Relaxed structures: Fe2Co3Ni3

In Fe2Co3Ni3, every Fe atom was replaced by Mn, Cu or Ru. Each began in the structure of Fe2Co3Ni3, and the atoms and the lattice relaxed within its symmetry.

Ru2Co3Ni3 (P4mm), held on the lattice of Fe2Co3Ni3, spin-polarized, relaxed in PBEsol (VASP):
{"group": "P4mm", "cell": {"a": 3.488, "c": 6.961}, "sites": [["Co", "1b", 0.5, 0.5, 0.4955], ["Co", "2c", 0, 0.5, 0.2507], ["Ni", "1b", 0.5, 0.5, 0.003], ["Ni", "2c", 0, 0.5, 0.7495], ["Ru", "1a", 0, 0, 0.0044], ["Ru", "1a", 0, 0, 0.4966]]}
